Relaxed structures: ScPb2TaO6

In ScPb2TaO6, every Sc atom was replaced by Al, Ti or La. Each began in the structure of ScPb2TaO6, and the atoms and the lattice relaxed within its symmetry.

LaPb2TaO6 (Fm-3m), unstable to distortion according to a learned potential, relaxed in PBEsol (VASP):
{"group": "Fm-3m", "cell": {"a": 8.58}, "sites": [["La", "4a", 0, 0, 0], ["O", "24e", 0, 0, 0.2695], ["Pb", "8c", 0.25, 0.25, 0.25], ["Ta", "4b", 0, 0, 0.5]]}

AlPb2TaO6 (Fm-3m), held on the lattice of ScPb2TaO6, relaxed in r2SCAN (VASP):
{"group": "Fm-3m", "cell": {"a": 8.146}, "sites": [["Al", "4a", 0, 0, 0], ["O", "24e", 0, 0, 0.249], ["Pb", "8c", 0.25, 0.25, 0.25], ["Ta", "4b", 0, 0, 0.5]]}

AlPb2TaO6 (Fm-3m), held on the lattice of ScPb2TaO6, relaxed in PBEsol (VASP):
{"group": "Fm-3m", "cell": {"a": 8.109}, "sites": [["Al", "4a", 0, 0, 0], ["O", "24e", 0, 0, 0.2488], ["Pb", "8c", 0.25, 0.25, 0.25], ["Ta", "4b", 0, 0, 0.5]]}
